Relaxed structures: Pb5Sn2Te7

The Sn and Pb atoms of Pb5Sn2Te7 were arranged in different patterns on the sites that they share. All patterns used one cell of 14 atoms with 7 of these sites, and the atoms and the lattice relaxed.

Pb5Sn2Te7 (Immm), Immm order with 48% unlike pairs, relaxed in r2SCAN (VASP):
{"group": "Immm", "cell": {"a": 4.589, "b": 6.49, "c": 32.138}, "sites": [["Pb", "2a", 0, 0, 0], ["Pb", "4i", 0, 0, 0.2849], ["Pb", "4i", 0, 0, 0.4281], ["Sn", "4i", 0, 0, 0.1427], ["Te", "2d", 0, 0.5, 0], ["Te", "4j", 0, 0.5, 0.1437], ["Te", "4j", 0, 0.5, 0.2882], ["Te", "4j", 0, 0.5, 0.4271]]}

Pb5Sn2Te7 (Immm), Immm order with 48% unlike pairs, relaxed in PBEsol (VASP):
{"group": "Immm", "cell": {"a": 4.525, "b": 6.4, "c": 31.702}, "sites": [["Pb", "2a", 0, 0, 0], ["Pb", "4i", 0, 0, 0.2845], ["Pb", "4i", 0, 0, 0.4281], ["Sn", "4i", 0, 0, 0.1425], ["Te", "2d", 0, 0.5, 0], ["Te", "4j", 0, 0.5, 0.1437], ["Te", "4j", 0, 0.5, 0.2883], ["Te", "4j", 0, 0.5, 0.4271]]}

Pb5Sn2Te7 (Immm), Immm order with 43% unlike pairs, relaxed in r2SCAN (VASP):
{"group": "Immm", "cell": {"a": 4.589, "b": 6.49, "c": 32.133}, "sites": [["Pb", "2a", 0, 0, 0], ["Pb", "4i", 0, 0, 0.1428], ["Pb", "4i", 0, 0, 0.2871], ["Sn", "4i", 0, 0, 0.4298], ["Te", "2d", 0, 0.5, 0], ["Te", "4j", 0, 0.5, 0.1396], ["Te", "4j", 0, 0.5, 0.2847], ["Te", "4j", 0, 0.5, 0.4285]]}

Pb5Sn2Te7 (Immm), Immm order with 43% unlike pairs, relaxed in PBEsol (VASP):
{"group": "Immm", "cell": {"a": 4.526, "b": 6.4, "c": 31.697}, "sites": [["Pb", "2a", 0, 0, 0], ["Pb", "4i", 0, 0, 0.1431], ["Pb", "4i", 0, 0, 0.2875], ["Sn", "4i", 0, 0, 0.4299], ["Te", "2d", 0, 0.5, 0], ["Te", "4j", 0, 0.5, 0.1395], ["Te", "4j", 0, 0.5, 0.2845], ["Te", "4j", 0, 0.5, 0.4284]]}

Pb5Sn2Te7 (Immm), Immm order with 29% unlike pairs, relaxed in r2SCAN (VASP):
{"group": "Immm", "cell": {"a": 4.587, "b": 6.49, "c": 32.151}, "sites": [["Pb", "2a", 0, 0, 0], ["Pb", "4i", 0, 0, 0.1442], ["Pb", "4i", 0, 0, 0.4275], ["Sn", "4i", 0, 0, 0.2852], ["Te", "2d", 0, 0.5, 0], ["Te", "4j", 0, 0.5, 0.1451], ["Te", "4j", 0, 0.5, 0.2835], ["Te", "4j", 0, 0.5, 0.4279]]}

Pb5Sn2Te7 (Immm), Immm order with 29% unlike pairs, relaxed in PBEsol (VASP):
{"group": "Immm", "cell": {"a": 4.524, "b": 6.401, "c": 31.711}, "sites": [["Pb", "2a", 0, 0, 0], ["Pb", "4i", 0, 0, 0.1442], ["Pb", "4i", 0, 0, 0.4276], ["Sn", "4i", 0, 0, 0.2854], ["Te", "2d", 0, 0.5, 0], ["Te", "4j", 0, 0.5, 0.1451], ["Te", "4j", 0, 0.5, 0.2835], ["Te", "4j", 0, 0.5, 0.4279]]}
